Relaxed structures: SrYAgSTe2

Films of SrYAgSTe2 with (010) faces were cut to different thicknesses. Each has the bulk's composition, and bare surfaces. Indices refer to the conventional cell of the ordered crystal (Cmcm). The in-plane lattice was held at the bulk's, and all atoms relaxed.

SrYAgSTe2 (Cmcm), relaxed in PBEsol:
{"group": "Cmcm", "cell": {"a": 4.274, "b": 14.278, "c": 10.463}, "sites": [["Ag", "4c", 0, 0.4812, 0.75], ["S", "4c", 0, 0.0764, 0.75], ["Sr", "4c", 0, 0.2723, 0.25], ["Te", "8f", 0, 0.3513, 0.5562], ["Y", "4a", 0, 0, 0]]}

The (010) surface of SrYAgSTe2 (Cmcm), 7.1 Å film, relaxed in HSE06:
12
Lattice="10.609 0 0 0 4.3565 0 0 0 19.5041" pbc="T T F"
Sr 7.957 0 7.234
Te 0.373 0 7.51
Te 4.932 0 7.51
Ag 2.652 0 8.895
S 7.957 2.178 9.064
Y 0 2.178 9.752
Y 5.304 2.178 9.752
S 2.652 2.178 10.441
Ag 7.957 0 10.609
Te 5.677 0 11.994
Te 10.236 0 11.994
Sr 2.652 0 12.27

The (010) surface of SrYAgSTe2 (Cmcm), 7.1 Å film, relaxed in PBEsol:
12
Lattice="10.4625 0 0 0 4.2739 0 0 0 19.5041" pbc="T T F"
Sr 7.847 0 7.227
Te 0.402 0 7.511
Te 4.83 0 7.511
Ag 2.616 0 8.983
S 7.847 2.137 9.054
Y 0 2.137 9.752
Y 5.231 2.137 9.752
S 2.616 2.137 10.45
Ag 7.847 0 10.521
Te 5.633 0 11.993
Te 10.061 0 11.993
Sr 2.616 0 12.277

The (010) surface of SrYAgSTe2 (Cmcm), 7.1 Å film, relaxed in r2SCAN:
12
Lattice="10.6293 0 0 0 4.3609 0 0 0 19.5041" pbc="T T F"
Sr 7.972 0 7.226
Te 0.385 0 7.506
Te 4.929 0 7.506
Ag 2.657 0 8.914
S 7.972 2.18 9.063
Y 0 2.18 9.752
Y 5.315 2.18 9.752
S 2.657 2.18 10.441
Ag 7.972 0 10.59
Te 5.7 0 11.999
Te 10.244 0 11.999
Sr 2.657 0 12.278

The (010) surface of SrYAgSTe2 (Cmcm), 14.3 Å film, relaxed in HSE06:
24
Lattice="10.609 0 0 0 4.3565 0 0 0 26.6433" pbc="T T F"
Sr 7.957 0 7.028
Te 0.46 0 7.473
Te 4.844 0 7.473
S 7.957 2.178 8.815
Ag 2.652 0 9.153
Y 0.063 2.178 9.631
Y 5.241 2.178 9.631
Ag 7.957 0 10.249
S 2.652 2.178 10.643
Te 5.79 0 11.841
Te 10.123 0 11.841
Sr 2.652 0 12.976
Sr 7.957 2.178 13.667
Te 0.486 2.178 14.803
Te 4.819 2.178 14.803
S 7.957 0 16
Ag 2.652 2.178 16.394
Y 5.368 0 17.012
Y 10.546 0 17.012
Ag 7.957 2.178 17.491
S 2.652 0 17.828
Te 5.765 2.178 19.171
Te 10.149 2.178 19.171
Sr 2.652 2.178 19.615

The (010) surface of SrYAgSTe2 (Cmcm), 14.3 Å film, relaxed in PBEsol:
24
Lattice="10.4625 0 0 0 4.2739 0 0 0 26.6433" pbc="T T F"
Sr 7.847 0 7.083
Te 0.486 0 7.535
Te 4.745 0 7.535
S 7.847 2.137 8.869
Ag 2.616 0 9.265
Y 0.059 2.137 9.687
Y 5.172 2.137 9.687
Ag 7.847 0 10.262
S 2.616 2.137 10.71
Te 5.735 0 11.899
Te 9.958 0 11.899
Sr 2.616 0 13.001
Sr 7.847 2.137 13.642
Te 0.504 2.137 14.744
Te 4.727 2.137 14.744
S 7.847 0 15.933
Ag 2.616 2.137 16.382
Y 5.291 0 16.956
Y 10.403 0 16.956
Ag 7.847 2.137 17.379
S 2.616 0 17.774
Te 5.717 2.137 19.109
Te 9.977 2.137 19.109
Sr 2.616 2.137 19.56

The (010) surface of SrYAgSTe2 (Cmcm), 14.3 Å film, relaxed in r2SCAN:
24
Lattice="10.6293 0 0 0 4.3609 0 0 0 26.6433" pbc="T T F"
Sr 7.972 0 7.014
Te 0.473 0 7.461
Te 4.842 0 7.461
S 7.972 2.18 8.808
Ag 2.657 0 9.159
Y 0.066 2.18 9.622
Y 5.249 2.18 9.622
Ag 7.972 0 10.232
S 2.657 2.18 10.644
Te 5.812 0 11.833
Te 10.132 0 11.833
Sr 2.657 0 12.978
Sr 7.972 2.18 13.665
Te 0.498 2.18 14.81
Te 4.817 2.18 14.81
S 7.972 0 16
Ag 2.657 2.18 16.411
Y 5.38 0 17.021
Y 10.564 0 17.021
Ag 7.972 2.18 17.484
S 2.657 0 17.836
Te 5.788 2.18 19.182
Te 10.156 2.18 19.182
Sr 2.657 2.18 19.629

The (010) surface of SrYAgSTe2 (Cmcm), 21.4 Å film, relaxed in HSE06:
36
Lattice="10.609 0 0 0 4.3565 0 0 0 33.7825" pbc="T T F"
Sr 7.957 0 6.991
Te 0.458 0 7.418
Te 4.846 0 7.418
S 7.957 2.178 8.781
Ag 2.652 0 9.093
Y 0.068 2.178 9.58
Y 5.237 2.178 9.58
Ag 7.957 0 10.221
S 2.652 2.178 10.58
Te 5.776 0 11.793
Te 10.137 0 11.793
Sr 2.652 0 12.918
Sr 7.957 2.178 13.579
Te 0.598 2.178 14.779
Te 4.706 2.178 14.779
S 7.957 0 15.768
Ag 2.652 2.178 16.641
Y 0 0 16.891
Y 5.304 0 16.891
Ag 7.957 2.178 17.142
S 2.652 0 18.015
Te 5.903 2.178 19.004
Te 10.011 2.178 19.004
Sr 2.652 2.178 20.204
Sr 7.957 0 20.865
Te 0.472 0 21.989
Te 4.833 0 21.989
S 7.957 2.178 23.202
Ag 2.652 0 23.561
Y 5.372 2.178 24.203
Y 10.541 2.178 24.203
Ag 7.957 0 24.69
S 2.652 2.178 25.001
Te 5.763 0 26.364
Te 10.151 0 26.364
Sr 2.652 0 26.791

The (010) surface of SrYAgSTe2 (Cmcm), 21.4 Å film, relaxed in PBEsol:
36
Lattice="10.4625 0 0 0 4.2739 0 0 0 33.7825" pbc="T T F"
Sr 7.847 0 7.102
Te 0.482 0 7.534
Te 4.749 0 7.534
S 7.847 2.137 8.89
Ag 2.616 0 9.255
Y 0.062 2.137 9.69
Y 5.169 2.137 9.69
Ag 7.847 0 10.288
S 2.616 2.137 10.698
Te 5.72 0 11.906
Te 9.973 0 11.906
Sr 2.616 0 12.982
Sr 7.847 2.137 13.615
Te 0.607 2.137 14.776
Te 4.625 2.137 14.776
S 7.847 0 15.775
Ag 2.616 2.137 16.652
Y 0 0 16.891
Y 5.231 0 16.891
Ag 7.847 2.137 17.131
S 2.616 0 18.008
Te 5.838 2.137 19.006
Te 9.856 2.137 19.006
Sr 2.616 2.137 20.167
Sr 7.847 0 20.8
Te 0.489 0 21.877
Te 4.742 0 21.877
S 7.847 2.137 23.084
Ag 2.616 0 23.495
Y 5.293 2.137 24.092
Y 10.4 2.137 24.092
Ag 7.847 0 24.528
S 2.616 2.137 24.892
Te 5.713 0 26.249
Te 9.98 0 26.249
Sr 2.616 0 26.681

The (010) surface of SrYAgSTe2 (Cmcm), 21.4 Å film, relaxed in r2SCAN:
36
Lattice="10.6293 0 0 0 4.3609 0 0 0 33.7825" pbc="T T F"
Sr 7.972 0 6.97
Te 0.47 0 7.399
Te 4.844 0 7.399
S 7.972 2.18 8.766
Ag 2.657 0 9.09
Y 0.07 2.18 9.563
Y 5.245 2.18 9.563
Ag 7.972 0 10.196
S 2.657 2.18 10.573
Te 5.798 0 11.778
Te 10.146 0 11.778
Sr 2.657 0 12.907
Sr 7.972 2.18 13.57
Te 0.61 2.18 14.779
Te 4.705 2.18 14.779
S 7.972 0 15.762
Ag 2.657 2.18 16.649
Y 0 0 16.891
Y 5.315 0 16.891
Ag 7.972 2.18 17.133
S 2.657 0 18.02
Te 5.924 2.18 19.004
Te 10.02 2.18 19.004
Sr 2.657 2.18 20.213
Sr 7.972 0 20.875
Te 0.483 0 22.005
Te 4.831 0 22.005
S 7.972 2.18 23.21
Ag 2.657 0 23.586
Y 5.384 2.18 24.219
Y 10.56 2.18 24.219
Ag 7.972 0 24.692
S 2.657 2.18 25.016
Te 5.785 0 26.383
Te 10.159 0 26.383
Sr 2.657 0 26.813
